Crystal record: Mo4Rh5Zn (P4/mmm)

The starting structure is a calculated one from the Alexandria database (agm006117815).

How was it computed?
The geometry is from r2SCAN (our DFT code, 500 eV cutoff) under symmetry constraints. Single-point runs followed with the hybrid HSE06 (our DFT code). Values from PBEsol (our DFT code) and the machine-learned potential PET-MAD-S 1.6 follow a separate relaxation.

Computing times, on virtual CPUs of a shared AMD EPYC server
Method | k-points | One run
r2SCAN (our DFT code) | 12×12×2 | 68 s on 1 CPU
r2SCAN (VASP) | 12×12×2 | not given
PBEsol (our DFT code) | 12×12×2 | 50 s on 1 CPU
r2SCAN (our DFT code, second run) | 12×12×2 | 47 s on 1 CPU
HSE06 (our DFT code) | 11×11×2 | 91 s on 8 CPUs
HSEsol (our DFT code) | 11×11×2 | 80 s on 8 CPUs
PET-MAD-S 1.6 | n/a | under 1 s on 1 CPU
One run is the wall time to compute the 10-atom cell from scratch, at fixed geometry with those k-points, plus any analysis of its bands, orbitals and charges, which differs between methods.

HSE06 tends to make a metal's bands too wide and its moments too large, so a GGA is often nearer to measurement. The density of states is a broadened average over interpolated bands, and can be 20% or more from the value at the Fermi level itself.

What does the calculation predict?
Property | r2SCAN | HSE06 | PBEsol | PET-MAD-S 1.6
Formation energy (eV/atom) | −0.244 | n/a | −0.251 | −0.220
Volume per atom (Å³) | 14.27 | n/a | 14.06 | 14.30
Bulk modulus (GPa) | n/a | n/a | 270 | 220
Density of states at E_F (states/eV per atom) | 0.53 | 0.42 | 0.55 | n/a
Shear modulus (GPa) | n/a | n/a | 144 | 103
Debye temperature from elasticity (K) | n/a | n/a | 489 | 416
Highest phonon at Γ (cm⁻¹) | n/a | n/a | 258 | 239

It has no band gap in r2SCAN, and the states at the Fermi level are mainly Mo d and Rh d. It has none in HSE06 or HSEsol either.

What is known of its stability?
At 0 K, PBEsol finds no imaginary vibration at the zone centre.

Where are the atoms?
data_Mo4Rh5Zn
_symmetry_space_group_name_H-M 'P4/mmm'
_symmetry_Int_Tables_number 123
_cell_length_a 2.755
_cell_length_b 2.755
_cell_length_c 18.801
_cell_angle_alpha 90
_cell_angle_beta 90
_cell_angle_gamma 90
loop_
_atom_site_label
_atom_site_fract_x
_atom_site_fract_y
_atom_site_fract_z
Zn1 0 0 0.5
Mo1 0 0 0.1029
Mo2 0 0 0.3085
Rh1 0.5 0.5 0
Rh2 0.5 0.5 0.2047
Rh3 0.5 0.5 0.4056